Computed properties of Nb5Pt4Cu (P4/mmm)

The starting structure is a calculated one from the Alexandria database (agm006129548).

We optimised the atoms and lattice with plane-wave r2SCAN in our DFT code, keeping the symmetry. We then ran the hybrid HSE06 (our DFT code) on the result. For comparison we relaxed it with PBEsol (our DFT code) and the machine-learned potential SevenNet-0.

Computing times, on virtual CPUs of a shared AMD EPYC server
Method | k-points | One run
r2SCAN (our DFT code) | 11×11×2 | 60 s on 1 CPU
r2SCAN (VASP) | 11×11×2 | not given
PBEsol (our DFT code) | 11×11×2 | 38 s on 1 CPU
HSE06 (our DFT code) | 10×10×2 | 47 s on 6 CPUs
SevenNet-0 | n/a | under 1 s on 1 CPU
One run is the wall time to compute the 10-atom cell from scratch, at fixed geometry with those k-points, plus any analysis of its bands, orbitals and charges, which differs between methods.

HSE06 tends to make a metal's bands too wide and its moments too large, so a GGA is often nearer to measurement. The density of states is a broadened average over interpolated bands, and can be 20% or more from the value at the Fermi level itself.

{"space_group": "P4/mmm (No. 123)", "abc_angstrom": [2.799, 2.799, 20.322], "angles": [90, 90, 90], "sites": [["Cu", "1d", 0.5, 0.5, 0.5], ["Nb", "1a", 0, 0, 0], ["Nb", "2g", 0, 0, 0.203], ["Nb", "2g", 0, 0, 0.4058], ["Pt", "2h", 0.5, 0.5, 0.1014], ["Pt", "2h", 0.5, 0.5, 0.3036]]}

At 0 K, PBEsol finds no imaginary vibration at the zone centre, though SevenNet-0 finds it unstable against strain.

Property | r2SCAN | HSE06 | PBEsol | SevenNet-0
Formation energy (eV/atom) | −0.535 | n/a | −0.510 | −0.415
Volume per atom (Å³) | 15.92 | n/a | 15.60 | 16.37
Bulk modulus (GPa) | n/a | n/a | 238 | n/a
Density of states at E_F (states/eV per atom) | 0.67 | 0.54 | 0.70 | n/a
Highest phonon at Γ (cm⁻¹) | n/a | n/a | 245 | 172

It has no band gap in r2SCAN, and the states at the Fermi level are mainly Nb d. It has none in HSE06 either. With 15×15×3 k-points in place of 11×11×2, r2SCAN gives a density of states at E_F of 0.61 states/eV per atom.